Y5Ni19B6 (P6/mmm)

The starting structure is that of Lu5Ni19B6 (P6/mmm), with Lu replaced by Y.

VASP relaxed the atoms and the lattice in PBE, with PBE PAW potentials (B, Ni_pv, Y_sv), a 520 eV cutoff, Gaussian smearing of 0.1 eV and 6×6×2 k-points along the computed cell's own vectors. The spins are collinear and spin–orbit coupling is left out, so no moment has an orbital part. An atom's moment is the part within a sphere round it, so the atoms' moments needn't add up to the cell's.

Computing times, on virtual CPUs of a shared Intel Xeon server
Method | k-points | Work | Runs | Total CPU time
PBE (VASP) | 6×6×2 | 1 cell of 30 atoms, relaxed | 2 | 2.9 h
A total includes any relaxation, mostly from another method's geometry, and further runs for band edges, spin states, other properties or references, whose cells and meshes can differ.

The PBE formation energy is against the pure elements, each relaxed by the same method, and has no fitted corrections. In a test on known compounds, such values lay typically 0.05 eV per atom from measured enthalpies, and over 0.18 in one case of ten. It doesn't show whether the crystal is stable against other compounds.

The crystal is hexagonal, P6/mmm (No. 191), with a = 4.971 Å, c = 17.007 Å. These and the sites are of the conventional cell, and the computed one has 30 atoms.

Element | Site | Position | Spin moment in PBE (μB)
B | 4h | 1/3, 2/3, 0.0903 | 0.00
B | 2d | 1/3, 2/3, 1/2 | 0.00
Ni | 3f | 0, 1/2, 0 | 0.00
Ni | 4h | 1/3, 2/3, 0.2950 | 0.00
Ni | 6i | 0, 1/2, 0.1761 | 0.00
Ni | 6i | 0, 1/2, 0.4148 | 0.00
Y | 2e | 0, 0, 0.2980 | 0.00
Y | 2e | 0, 0, 0.0960 | 0.00
Y | 1b | 0, 0, 1/2 | 0.00

Net spin moment of the 30-atom cell: PBE gives 0.00 μB
Formation energy: PBE gives −0.483 eV/atom
Volume: PBE gives 12.13 Å³ per atom

In PBE the state given has no atom with a moment of 0.1 μB or more, and no gap or one of under 0.1 eV. Its spins started with sizes of 1.5 μB on Ni. The crystal was relaxed from a start with parallel spins. No antiparallel start was tried, and one might keep its moments. The relaxation kept the symmetry of the atoms and their starting spins. Any distortions of under 0.02 Å were then averaged out.